Relaxed structures: NbW

The outermost plane of W on both faces of a (010) film of NbW was replaced by Mo, Ta or Re. The film has 28 atoms in its cell. They relaxed, at the in-plane lattice that an earlier step gave it.

A (010) film of NbW, about 11 Å thick ({100} on the underlying cubic axes), relaxed in PBEsol:
28
Lattice="9.0656 0 0 0 4.5211 0 0 0 22.6181" pbc="T T F"
Nb 4.393 0 6.521
Nb 6.975 2.261 6.488
W 8.784 0 6.654
W 2.472 2.261 6.703
W 2.273 0 8.073
W 6.757 0 8.112
Nb 0.015 2.261 8.051
Nb 4.572 2.261 8.104
W 4.517 0 9.715
Nb 9.05 0 9.705
Nb 2.295 2.261 9.718
W 6.814 2.261 9.701
W 2.267 0 11.332
W 6.8 0 11.287
Nb 0.007 2.261 11.319
Nb 4.54 2.261 11.3
Nb 4.517 0 12.913
W 9.05 0 12.903
W 2.281 2.261 12.917
Nb 6.828 2.261 12.901
W 2.224 0 14.506
W 6.806 0 14.545
Nb 0.039 2.261 14.514
Nb 4.548 2.261 14.567
W 7.005 2.261 15.915
W 4.252 0 15.964
Nb 8.926 0 16.097
Nb 2.443 2.261 16.13

A (010) film of NbW, about 11 Å thick ({100} on the underlying cubic axes), relaxed in r2SCAN:
28
Lattice="9.0656 0 0 0 4.5211 0 0 0 22.6181" pbc="T T F"
Nb 4.396 0 6.444
Nb 6.972 2.261 6.408
W 8.759 0 6.586
W 2.493 2.261 6.64
W 2.282 0 8.029
Nb 0.008 2.261 8.006
W 6.757 0 8.078
Nb 4.573 2.261 8.073
W 4.516 0 9.697
Nb 9.052 0 9.682
Nb 2.295 2.261 9.694
W 6.814 2.261 9.68
W 2.268 0 11.334
W 6.801 0 11.284
Nb 0.008 2.261 11.318
Nb 4.541 2.261 11.3
Nb 4.52 0 12.936
W 9.049 0 12.921
W 2.282 2.261 12.938
Nb 6.827 2.261 12.925
W 2.224 0 14.54
Nb 0.04 2.261 14.545
W 6.814 0 14.589
Nb 4.54 2.261 14.612
W 4.226 0 16.032
W 7.026 2.261 15.978
Nb 8.929 0 16.174
Nb 2.44 2.261 16.211

A (010) film of NbW, about 11 Å thick ({100} on the underlying cubic axes), with Mo for the outermost W, relaxed in PBEsol:
28
Lattice="9.0656 0 0 0 4.5211 0 0 0 22.6425" pbc="T T F"
Nb 6.907 2.261 6.455
Nb 4.757 0 6.557
Mo 8.695 0 6.621
Mo 2.325 2.261 6.735
W 2.292 0 8.054
Nb 0.005 2.261 8.053
Nb 4.537 2.261 8.086
W 6.777 0 8.184
W 4.518 0 9.721
Nb 9.059 0 9.722
Nb 2.273 2.261 9.727
W 6.789 2.261 9.727
W 2.263 0 11.325
W 6.796 0 11.318
Nb 4.528 2.261 11.312
Nb 9.06 2.261 11.331
Nb 4.526 0 12.921
W 9.051 0 12.922
W 2.257 2.261 12.915
Nb 6.806 2.261 12.916
W 2.244 0 14.459
W 6.825 0 14.588
Nb 0.004 2.261 14.557
Nb 4.538 2.261 14.59
Mo 6.858 2.261 15.907
Mo 4.162 0 16.021
Nb 0.224 0 16.086
Nb 2.374 2.261 16.187

A (010) film of NbW, about 11 Å thick ({100} on the underlying cubic axes), with Mo for the outermost W, relaxed in r2SCAN:
28
Lattice="9.0656 0 0 0 4.5211 0 0 0 22.6425" pbc="T T F"
Nb 6.894 2.261 6.35
Nb 4.829 0 6.475
Mo 8.652 0 6.539
Mo 2.317 2.261 6.673
W 2.298 0 8.011
Nb 4.54 2.261 8.041
Nb 9.06 2.261 8.006
W 6.782 0 8.16
W 4.514 0 9.7
Nb 9.063 0 9.704
Nb 2.268 2.261 9.704
W 6.788 2.261 9.71
W 2.262 0 11.329
W 6.794 0 11.313
Nb 4.526 2.261 11.307
Nb 9.059 2.261 11.335
Nb 4.531 0 12.939
W 9.046 0 12.943
W 2.255 2.261 12.933
Nb 6.801 2.261 12.938
W 2.249 0 14.482
W 6.831 0 14.631
Nb 0.007 2.261 14.602
Nb 4.528 2.261 14.637
Mo 6.849 2.261 15.969
Mo 4.119 0 16.104
Nb 0.296 0 16.168
Nb 2.361 2.261 16.292

A (010) film of NbW, about 11 Å thick ({100} on the underlying cubic axes), with Ta for the outermost W, relaxed in PBEsol:
28
Lattice="9.0656 0 0 0 4.5211 0 0 0 22.6425" pbc="T T F"
Ta 2.247 2.261 6.545
Ta 0.126 0 6.592
Nb 4.329 0 6.579
Nb 6.854 2.261 6.632
W 2.28 0 8.131
W 6.785 0 8.101
Nb 4.561 2.261 8.08
Nb 9.045 2.261 8.094
W 4.544 0 9.714
Nb 9.059 0 9.718
Nb 2.287 2.261 9.721
W 6.796 2.261 9.717
W 6.806 0 11.29
Nb 0.006 2.261 11.344
Nb 4.538 2.261 11.298
W 2.273 0 11.352
W 0.011 0 12.928
Nb 4.527 0 12.925
W 2.264 2.261 12.925
Nb 6.82 2.261 12.922
W 2.252 0 14.541
W 6.813 0 14.511
Nb 4.512 2.261 14.549
Nb 0.028 2.261 14.562
Nb 2.321 2.261 16.01
Ta 4.659 0 16.05
Nb 8.862 0 16.063
Ta 6.78 2.261 16.098

A (010) film of NbW, about 11 Å thick ({100} on the underlying cubic axes), with Ta for the outermost W, relaxed in r2SCAN:
28
Lattice="9.0656 0 0 0 4.5211 0 0 0 22.6425" pbc="T T F"
Ta 2.243 2.261 6.441
Ta 0.173 0 6.527
Nb 4.257 0 6.486
Nb 6.853 2.261 6.57
Nb 4.558 2.261 8.036
W 2.281 0 8.105
W 6.787 0 8.066
Nb 9.048 2.261 8.06
W 4.55 0 9.69
Nb 9.063 0 9.7
Nb 2.289 2.261 9.702
W 6.8 2.261 9.689
W 6.812 0 11.287
Nb 4.544 2.261 11.29
W 2.279 0 11.356
Nb 0.011 2.261 11.353
Nb 4.53 0 12.943
Nb 6.822 2.261 12.94
W 0.017 0 12.953
W 2.267 2.261 12.954
W 6.814 0 14.537
W 2.254 0 14.577
Nb 0.025 2.261 14.606
Nb 4.515 2.261 14.583
Ta 4.706 0 16.115
Nb 2.321 2.261 16.073
Nb 8.79 0 16.156
Ta 6.776 2.261 16.201

A (010) film of NbW, about 11 Å thick ({100} on the underlying cubic axes), with Re for the outermost W, relaxed in PBEsol:
28
Lattice="9.0656 0 0 0 4.5211 0 0 0 22.6425" pbc="T T F"
Nb 4.266 0 6.525
Nb 7.053 2.261 6.524
Re 8.805 0 6.73
Re 2.494 2.261 6.746
W 2.251 0 8.094
W 6.766 0 8.119
Nb 0.029 2.261 8.082
Nb 4.572 2.261 8.102
W 4.517 0 9.718
Nb 9.056 0 9.739
Nb 2.294 2.261 9.738
W 6.816 2.261 9.709
W 2.271 0 11.343
W 6.804 0 11.3
Nb 0.004 2.261 11.333
Nb 4.537 2.261 11.309
Nb 4.523 0 12.903
W 9.05 0 12.924
W 2.283 2.261 12.933
Nb 6.826 2.261 12.904
W 2.233 0 14.523
W 6.784 0 14.548
Nb 0.04 2.261 14.54
Nb 4.562 2.261 14.561
Re 4.272 0 15.913
Re 7.027 2.261 15.896
Nb 8.799 0 16.118
Nb 2.521 2.261 16.118

A (010) film of NbW, about 11 Å thick ({100} on the underlying cubic axes), with Re for the outermost W, relaxed in r2SCAN:
28
Lattice="9.0656 0 0 0 4.5211 0 0 0 22.6425" pbc="T T F"
Nb 4.258 0 6.451
Nb 7.057 2.261 6.452
Re 8.776 0 6.664
Re 2.518 2.261 6.681
Nb 0.02 2.261 8.041
W 2.261 0 8.053
W 6.766 0 8.086
Nb 4.573 2.261 8.068
W 4.516 0 9.703
Nb 9.06 0 9.716
Nb 2.293 2.261 9.713
W 6.818 2.261 9.692
W 2.272 0 11.344
W 6.805 0 11.298
Nb 0.006 2.261 11.335
Nb 4.539 2.261 11.308
Nb 4.527 0 12.926
W 9.049 0 12.939
Nb 6.825 2.261 12.93
W 2.285 2.261 12.95
W 2.233 0 14.556
W 6.794 0 14.589
Nb 0.04 2.261 14.574
Nb 4.553 2.261 14.602
Re 4.243 0 15.978
Re 7.05 2.261 15.961
Nb 8.791 0 16.192
Nb 2.524 2.261 16.19
